Relaxed structures: Ti3Au2In

One point defect at a time was put into Ti3Au2In: In vacancy; Ti-on-In antisite; In interstitial. The perfect cell has 24 atoms. Its lattice was held, and the atoms relaxed.

Ti3Au2In (P4/mmm), spin-polarized, relaxed in r2SCAN (VASP):
{"group": "P4/mmm", "cell": {"a": 2.954, "c": 12.199}, "sites": [["Au", "2h", 0.5, 0.5, 0.1611], ["In", "1d", 0.5, 0.5, 0.5], ["Ti", "1a", 0, 0, 0], ["Ti", "2g", 0, 0, 0.3194]]}

Ti3Au2In (P4/mmm), spin-polarized, relaxed in PBEsol (GPAW):
{"group": "P4/mmm", "cell": {"a": 2.949, "c": 11.798}, "sites": [["Au", "2h", 0.5, 0.5, 0.162], ["In", "1d", 0.5, 0.5, 0.5], ["Ti", "1a", 0, 0, 0], ["Ti", "2g", 0, 0, 0.3214]]}

A neutral Ti-on-In antisite in Ti3Au2In (P4/mmm), 24-atom cell, spin-polarized, relaxed in r2SCAN (VASP):
{"group": "I4/mmm", "cell": {"a": 5.908, "c": 24.398}, "sites": [["Au", "4e", 0, 0, 0.1693], ["Au", "4e", 0, 0, 0.3315], ["Au", "8g", 0, 0.5, 0.1691], ["In", "2a", 0, 0, 0], ["In", "4c", 0, 0.5, 0], ["Ti", "2b", 0, 0, 0.5], ["Ti", "8f", 0.25, 0.25, 0.25], ["Ti", "16m", 0.2496, 0.2496, 0.4109]]}

A neutral Ti-on-In antisite in Ti3Au2In (P4/mmm), 24-atom cell, spin-polarized, relaxed in PBEsol (GPAW):
{"group": "I4/mmm", "cell": {"a": 5.898, "c": 23.597}, "sites": [["Au", "4e", 0, 0, 0.1704], ["Au", "4e", 0, 0, 0.3291], ["Au", "8g", 0, 0.5, 0.1662], ["In", "2a", 0, 0, 0], ["In", "4c", 0, 0.5, 0], ["Ti", "2b", 0, 0, 0.5], ["Ti", "8f", 0.25, 0.25, 0.25], ["Ti", "16m", 0.2463, 0.2463, 0.4132]]}

A neutral In interstitial in Ti3Au2In (P4/mmm), 24-atom cell, spin-polarized, relaxed in r2SCAN (VASP):
{"group": "I4mm", "cell": {"a": 5.908, "c": 24.398}, "sites": [["Au", "2a", 0, 0, 0.1757], ["Au", "2a", 0, 0, 0.439], ["Au", "2a", 0, 0, 0.6592], ["Au", "2a", 0, 0, 0.8151], ["Au", "4b", 0, 0.5, 0.1642], ["Au", "4b", 0, 0.5, 0.3229], ["In", "2a", 0, 0, 0.3199], ["In", "2a", 0, 0, 0.5396], ["In", "2a", 0, 0, 0.9946], ["In", "4b", 0, 0.5, 0.4953], ["Ti", "8c", 0.2203, 0.2203, 0.0907], ["Ti", "8c", 0.2209, 0.2209, 0.8984], ["Ti", "8c", 0.24, 0.24, 0.7416]]}

A neutral In interstitial in Ti3Au2In (P4/mmm), 24-atom cell, spin-polarized, relaxed in PBEsol (GPAW):
{"group": "I4mm", "cell": {"a": 5.898, "c": 23.597}, "sites": [["Au", "2a", 0, 0, 0.1741], ["Au", "2a", 0, 0, 0.4376], ["Au", "2a", 0, 0, 0.6618], ["Au", "2a", 0, 0, 0.814], ["Au", "4b", 0, 0.5, 0.1637], ["Au", "4b", 0, 0.5, 0.3234], ["In", "2a", 0, 0, 0.32], ["In", "2a", 0, 0, 0.5404], ["In", "2a", 0, 0, 0.9956], ["In", "4b", 0, 0.5, 0.495], ["Ti", "8c", 0.2199, 0.2199, 0.8989], ["Ti", "8c", 0.2241, 0.2241, 0.0904], ["Ti", "8c", 0.2446, 0.2446, 0.7414]]}
